Relaxed structures: NiBiF5

In NiBiF5, one F atom in 20 (site 1 of 3) was replaced by O, S or Cl. All runs used one cell of 28 atoms, in which the atoms and the lattice relaxed.

NiBiF5 (C2/c), spin-polarized, not the ground state, relaxed in HSE06:
{"group": "C2/c", "cell": {"a": 9.17, "b": 6.669, "c": 7.748, "beta": 114.97}, "sites": [["Bi", "4e", 0, 0.4465, 0.25], ["F", "4e", 0, 0.0908, 0.25], ["F", "8f", 0.0057, 0.3044, 0.9626], ["F", "8f", 0.2361, 0.0143, 0.6203], ["Ni", "4a", 0, 0, 0]]}

NiBiF5 (C2/c), spin-polarized, not the ground state, relaxed in r2SCAN+rVV10:
{"group": "C2/c", "cell": {"a": 9.131, "b": 6.607, "c": 7.683, "beta": 115.04}, "sites": [["Bi", "4e", 0, 0.4438, 0.75], ["F", "4e", 0, 0.0864, 0.75], ["F", "8f", 0.0068, 0.3029, 0.4622], ["F", "8f", 0.2354, 0.0143, 0.121], ["Ni", "4a", 0, 0, 0]]}

O substituting for F (site 1 of 3) in NiBiF5 (C2/c), 1 in 20, spin-polarized, not the ground state, relaxed in HSE06:
28
Lattice="0 -6.6799 0 -1.3455 3.34 -6.9962 9.1708 0 0.0161" pbc="T T T"
Ni 3.205 0.003 -6.916
F 3.055 -2.029 -6.748
F 7.622 1.316 -6.741
F 0.425 -3.514 -6.163
F 5.009 -0.128 -6.13
Bi 2.43 -3.716 -5.241
F 7.015 -2.728 -5.233
Bi 7.015 -0.367 -5.233
O 2.43 0.535 -5.241
F -0.149 -0.128 -4.352
F 4.435 -3.514 -4.319
F 1.805 -2.029 -3.734
F 6.409 1.316 -3.725
Ni 1.655 0.003 -3.567
Ni 6.201 -3.335 -3.471
F 1.425 -4.642 -3.247
F 6.004 -1.304 -3.241
F 7.975 -3.196 -2.634
F 3.393 0.128 -2.645
Bi 0.808 -2.955 -1.756
F 0.817 -0.586 -1.782
F 5.389 -3.926 -1.704
Bi 5.397 0.385 -1.73
F 2.813 -3.212 -0.841
F 7.401 0.144 -0.836
F 0.201 -4.644 -0.245
F 4.78 -1.302 -0.239
Ni 0.005 0.005 -0.015

O substituting for F (site 1 of 3) in NiBiF5 (C2/c), 1 in 20, spin-polarized, not the ground state, relaxed in PBEsol:
28
Lattice="0 -6.6217 0 -1.3443 3.3109 -6.9431 9.091 0 0.0297" pbc="T T T"
Ni 3.134 0.004 -6.782
F 2.988 -1.983 -6.714
F 7.506 1.326 -6.705
F 0.394 -3.542 -6.133
F 4.942 -0.192 -6.095
Bi 2.401 -3.769 -5.196
F 6.946 -2.714 -5.181
Bi 6.946 -0.385 -5.181
O 2.401 0.593 -5.196
F 4.407 -3.542 -4.259
F -0.14 -0.192 -4.297
F 1.813 -1.983 -3.678
F 6.387 1.326 -3.658
Ni 1.668 0.004 -3.611
Ni 6.143 -3.303 -3.424
F 1.372 -4.619 -3.229
F 5.923 -1.301 -3.232
F 7.908 -3.108 -2.612
F 3.304 0.124 -2.58
F 0.787 -0.555 -1.783
F 5.359 -3.866 -1.666
Bi 0.813 -2.888 -1.745
Bi 5.333 0.422 -1.704
F 2.842 -3.187 -0.869
F 7.329 0.203 -0.808
F 0.223 -4.612 -0.218
F 4.774 -1.308 -0.22
Ni 0.003 0.008 -0.025

O substituting for F (site 1 of 3) in NiBiF5 (C2/c), 1 in 20, spin-polarized, not the ground state, relaxed in r2SCAN:
28
Lattice="0 -6.6268 0 -1.3382 3.3134 -6.9296 9.1363 0 0.0129" pbc="T T T"
Ni 3.185 0.015 -6.796
F 3.043 -1.984 -6.699
F 7.501 1.319 -6.711
F 0.417 -3.621 -6.173
F 4.966 -0.145 -6.037
Bi 2.422 -3.762 -5.192
F 6.991 -2.737 -5.186
Bi 6.991 -0.38 -5.186
O 2.422 0.575 -5.192
F -0.121 -0.145 -4.348
F 4.428 -3.621 -4.212
F 1.802 -1.984 -3.686
F 6.48 1.319 -3.661
Ni 1.66 0.015 -3.588
Ni 6.197 -3.309 -3.424
F 1.374 -4.61 -3.222
F 5.939 -1.305 -3.227
F 7.987 -3.081 -2.639
F 3.277 0.105 -2.53
F 0.737 -0.537 -1.823
Bi 0.835 -2.889 -1.735
Bi 5.348 0.424 -1.72
F 5.447 -3.85 -1.632
F 2.906 -3.208 -0.925
F 7.332 0.232 -0.803
F 0.244 -4.618 -0.228
F 4.809 -1.296 -0.233
Ni 9.123 0.004 -0.019

O substituting for F (site 1 of 3) in NiBiF5 (C2/c), 1 in 20, spin-polarized, not the ground state, relaxed in r2SCAN+rVV10 (doubtful: this method may have relaxed the cell to another structure than the given one):
28
Lattice="0 -6.5368 0 -1.0965 3.2684 -6.4514 9.186 0 -0.3145" pbc="T T T"
F 7.49 1.266 -6.648
Ni 3.572 0.065 -6.469
F 3.552 -1.927 -6.302
F 0.617 2.687 -6.049
F 5.135 0.22 -5.344
F 7.215 -2.802 -5.114
Bi 7.215 -0.38 -5.114
Bi 2.622 -3.697 -4.956
O 2.622 0.609 -4.956
F 0.11 0.22 -4.569
F 4.628 -3.85 -3.864
F 1.693 -1.927 -3.611
F 6.941 1.266 -3.579
Ni 1.672 0.065 -3.444
Ni 6.498 -3.304 -3.345
F 6.08 -1.332 -3.145
F 1.501 -4.477 -3.02
F 8.378 -2.99 -2.818
F 3.062 -0.166 -2.155
F 0.39 -0.485 -1.968
Bi 5.272 0.506 -1.944
F 5.951 -3.753 -1.494
Bi 1.069 -2.763 -1.518
F 3.28 -3.434 -1.307
F 7.149 0.278 -0.958
F 4.84 -1.208 -0.442
Ni 9.029 -0.036 -0.431
F 0.261 -4.6 -0.317

S substituting for F (site 1 of 3) in NiBiF5 (C2/c), 1 in 20, spin-polarized, not the ground state, relaxed in HSE06:
28
Lattice="0 -6.6673 0 -1.2498 3.3336 -7.2193 9.2502 0 -0.1243" pbc="T T T"
Ni 7.967 -3.352 -7.274
F 3.301 -2.035 -7.24
F 7.816 1.302 -6.952
F 5.233 -0.118 -6.604
F 0.52 -3.473 -6.326
Bi 2.531 -3.388 -5.461
F 7.157 -2.751 -5.523
Bi 7.157 -0.337 -5.523
S 2.531 0.562 -5.461
F 4.543 -3.473 -4.597
F -0.17 -0.118 -4.319
F 6.497 1.302 -4.094
Ni 6.346 -3.352 -3.772
F 1.762 -2.035 -3.682
F 6.099 -1.33 -3.511
Ni 1.591 0.022 -3.418
F 1.41 -4.615 -3.206
F 8.122 -3.236 -2.92
F 3.388 0.081 -2.591
F 5.541 -3.927 -2.008
Bi 5.501 0.302 -1.93
Bi 0.812 -3.032 -1.773
F 0.772 -0.593 -1.695
F 2.925 -3.252 -1.112
F 7.441 0.098 -0.907
F 4.903 -1.281 -0.497
Ni 4.722 -3.312 -0.285
F 0.213 -4.664 -0.192

S substituting for F (site 1 of 3) in NiBiF5 (C2/c), 1 in 20, spin-polarized, not the ground state, relaxed in PBEsol:
28
Lattice="0 -6.6198 0 -1.2581 3.3099 -7.1213 9.1589 0 -0.096" pbc="T T T"
Ni 7.874 -3.324 -7.172
F 3.223 -1.989 -7.128
F 7.725 1.307 -6.894
F 5.187 -0.169 -6.574
F 0.466 -3.436 -6.244
Bi 2.491 -3.492 -5.377
F 7.07 -2.727 -5.425
Bi 7.07 -0.37 -5.425
S 2.491 0.514 -5.377
F 4.516 -3.436 -4.51
F -0.205 -0.169 -4.18
F 6.416 1.307 -3.956
Ni 6.267 -3.324 -3.678
F 1.759 -1.989 -3.626
F 6.021 -1.326 -3.466
Ni 1.609 0.006 -3.468
F 1.418 -4.571 -3.27
F 8.027 -3.175 -2.847
F 3.287 0.09 -2.474
F 5.473 -3.889 -1.938
Bi 5.421 0.344 -1.883
Bi 0.819 -2.966 -1.75
F 0.767 -0.579 -1.695
F 2.953 -3.219 -1.159
F 7.372 0.135 -0.882
F 4.822 -1.261 -0.363
F 0.219 -4.636 -0.167
Ni 4.631 -3.304 -0.165

S substituting for F (site 1 of 3) in NiBiF5 (C2/c), 1 in 20, spin-polarized, not the ground state, relaxed in r2SCAN:
28
Lattice="0 -6.6195 0 -1.2473 3.3097 -7.1548 9.2046 0 -0.1185" pbc="T T T"
Ni 7.921 -3.329 -7.219
F 3.281 -1.995 -7.178
F 7.76 1.297 -6.918
F 5.226 -0.127 -6.599
F 0.501 -3.492 -6.292
F 7.119 -2.752 -5.47
Bi 7.119 -0.363 -5.47
Bi 2.516 -3.441 -5.411
S 2.516 0.502 -5.411
F 4.532 -3.492 -4.529
F -0.194 -0.127 -4.222
F 6.477 1.297 -4.022
Ni 6.317 -3.329 -3.721
F 1.752 -1.995 -3.643
F 6.038 -1.331 -3.494
Ni 1.6 0.024 -3.438
F 1.414 -4.564 -3.251
F 8.096 -3.169 -2.896
F 3.296 0.086 -2.464
F 5.535 -3.874 -1.954
Bi 5.451 0.334 -1.911
Bi 0.829 -2.976 -1.755
F 0.744 -0.564 -1.713
F 2.984 -3.224 -1.203
F 7.389 0.14 -0.888
F 4.866 -1.255 -0.415
F 0.242 -4.641 -0.173
Ni 4.68 -3.286 -0.228

S substituting for F (site 1 of 3) in NiBiF5 (C2/c), 1 in 20, spin-polarized, not the ground state, relaxed in r2SCAN+rVV10:
28
Lattice="0 -6.5783 0 -1.2161 3.2891 -7.0937 9.1866 0 -0.1543" pbc="T T T"
Ni 7.918 3.26 -7.199
F 3.31 -1.971 -7.142
F 7.692 1.28 -6.926
F 5.221 -0.107 -6.521
F 0.526 -3.582 -6.275
F 7.126 -2.766 -5.455
Bi 7.126 -0.378 -5.455
Bi 2.533 -3.426 -5.378
S 2.533 0.495 -5.378
F 4.54 -3.582 -4.481
F -0.155 -0.107 -4.235
F 6.56 1.28 -3.985
Ni 6.334 -3.319 -3.712
F 1.756 -1.971 -3.615
F 5.99 -1.338 -3.513
Ni 1.606 0.037 -3.414
F 1.405 -4.517 -3.254
F 8.119 -3.069 -2.912
F 3.234 0.097 -2.359
F 5.595 -3.844 -1.936
Bi 5.423 0.346 -1.932
Bi 0.859 -2.943 -1.731
F 0.687 -0.555 -1.727
F 3.048 -3.192 -1.304
F 7.35 0.22 -0.904
F 4.877 -1.228 -0.409
Ni 4.676 -3.252 -0.249
F 0.292 -4.627 -0.15

Cl substituting for F (site 1 of 3) in NiBiF5 (C2/c), 1 in 20, spin-polarized, not the ground state, relaxed in HSE06:
28
Lattice="0 -6.6814 0 -1.2405 3.3407 -7.2027 9.2131 0 -0.1293" pbc="T T T"
Ni 7.936 -3.349 -7.259
F 3.282 -2.045 -7.146
F 7.861 1.311 -6.907
F 5.255 -0.094 -6.672
F 0.525 -3.311 -6.318
Bi 2.525 -3.439 -5.45
F 7.131 -2.735 -5.515
Bi 7.131 -0.312 -5.515
Cl 2.525 0.529 -5.45
F 4.524 -3.311 -4.583
F -0.206 -0.094 -4.229
F 6.401 1.311 -4.123
Ni 6.327 -3.349 -3.772
F 1.767 -2.045 -3.755
F 6.126 -1.321 -3.449
Ni 1.563 0.005 -3.375
F 1.447 -4.632 -3.23
F 8.109 -3.316 -2.93
F 3.352 0.033 -2.552
F 5.517 -3.967 -2.029
Bi 5.462 0.279 -1.921
Bi 0.828 -3.062 -1.777
F 0.772 -0.626 -1.67
F 2.938 -3.308 -1.147
F 7.394 0.024 -0.897
F 4.843 -1.291 -0.469
Ni 4.727 -3.336 -0.323
F 0.163 -4.662 -0.25

Cl substituting for F (site 1 of 3) in NiBiF5 (C2/c), 1 in 20, spin-polarized, not the ground state, relaxed in PBEsol:
28
Lattice="0 -6.6256 0 -1.2511 3.3128 -7.1384 9.1621 0 -0.1058" pbc="T T T"
Ni 7.882 -3.325 -7.183
F 3.236 -2 -7.094
F 7.798 1.302 -6.891
F 5.201 -0.115 -6.593
F 0.491 -3.333 -6.257
Bi 2.497 -3.469 -5.394
F 7.078 -2.718 -5.446
Bi 7.078 -0.35 -5.446
Cl 2.497 0.485 -5.394
F 4.504 -3.333 -4.53
F -0.206 -0.115 -4.194
F 6.359 1.302 -4.002
Ni 6.275 -3.325 -3.71
F 1.759 -2 -3.693
F 6.071 -1.325 -3.442
Ni 1.566 0.008 -3.38
F 1.457 -4.583 -3.283
F 8.037 -3.257 -2.875
F 3.321 0.077 -2.521
F 5.472 -3.927 -1.98
Bi 5.428 0.315 -1.89
Bi 0.818 -2.998 -1.759
F 0.774 -0.614 -1.669
F 2.925 -3.236 -1.128
F 7.372 0.055 -0.879
F 4.789 -1.27 -0.365
Ni 4.68 -3.305 -0.268
F 0.175 -4.638 -0.207

Cl substituting for F (site 1 of 3) in NiBiF5 (C2/c), 1 in 20, spin-polarized, not the ground state, relaxed in r2SCAN:
28
Lattice="0 -6.6293 0 -1.2408 3.3146 -7.1815 9.1684 0 -0.1208" pbc="T T T"
Ni 7.889 -3.328 -7.229
F 3.28 -2.013 -7.128
F 7.855 1.303 -6.876
F 5.241 -0.065 -6.681
F 0.513 -3.25 -6.31
F 7.092 -2.737 -5.492
Bi 7.092 -0.331 -5.492
Bi 2.508 -3.436 -5.431
Cl 2.508 0.472 -5.431
F 4.502 -3.25 -4.552
F -0.226 -0.065 -4.182
F 6.328 1.303 -4.108
Ni 6.294 -3.328 -3.754
F 1.735 -2.013 -3.735
F 6.12 -1.324 -3.429
Ni 1.553 0.01 -3.369
F 1.466 -4.588 -3.253
F 8.078 -3.329 -2.94
F 3.316 0.022 -2.514
F 5.499 -3.919 -2.016
Bi 5.434 0.294 -1.912
Bi 0.822 -3.02 -1.769
F 0.757 -0.604 -1.666
F 2.94 -3.293 -1.168
F 7.347 -0.014 -0.862
F 4.789 -1.273 -0.428
F 0.136 -4.639 -0.252
Ni 4.703 -3.304 -0.312
